Relaxed structures: NaCdPS4

Films of NaCdPS4 with (100) faces were cut to different thicknesses. Each has the bulk's composition, and bare surfaces. The in-plane lattice was held at the bulk's, and all atoms relaxed.

The (100) surface of NaCdPS4 (I-4), 9.6 Å film, relaxed in PBEsol (VASP):
21
Lattice="6.372 0 0 0 9.0087 0 0 0 22.082" pbc="T T F"
S 1.191 5.712 6.725
S 5.277 8.098 6.848
Na 3.265 4.174 7.812
P 0.093 6.821 7.934
Cd 3.472 8.05 8.55
S 5.036 5.838 9.15
S 1.215 7.752 9.429
S 4.198 1.349 9.553
S 1.769 3.36 9.936
Na 0 0.848 11.041
P 3.186 2.345 11.041
Cd 0 4.853 11.041
S 4.603 3.36 12.146
S 2.174 1.349 12.529
S 5.157 7.752 12.653
S 1.336 5.838 12.932
Cd 2.9 8.05 13.532
P 6.279 6.821 14.148
Na 3.107 4.174 14.27
S 1.095 8.098 15.234
S 5.181 5.712 15.357

The (100) surface of NaCdPS4 (I-4), 12.8 Å film, relaxed in PBEsol (VASP):
28
Lattice="6.372 0 0 0 9.0087 0 0 0 25.2721" pbc="T T F"
S 5.133 7.972 6.848
S 0.841 5.423 6.921
P 6.294 6.764 8.035
Na 3.121 4.326 8.057
Cd 3.365 8.339 8.546
S 4.193 1.684 9.299
S 4.86 6.046 9.43
S 1.137 7.778 9.406
S 1.453 3.176 10.007
P 3.048 2.242 10.926
Na 6.167 0.765 11.012
Cd 6.102 4.719 11.132
S 2.363 0.575 11.908
S 4.249 3.251 12.241
S 5.309 7.755 13.031
S 0.823 5.079 13.364
Cd 3.456 0.215 14.14
Na 3.391 5.269 14.26
P 0.138 6.746 14.346
S 1.733 7.68 15.265
S 4.698 1.542 15.842
S 2.049 3.273 15.866
S 5.365 6.189 15.973
Cd 6.193 3.835 16.726
P 3.264 2.259 17.237
Na 0.065 8.83 17.215
S 2.345 0.919 18.351
S 4.425 3.468 18.424
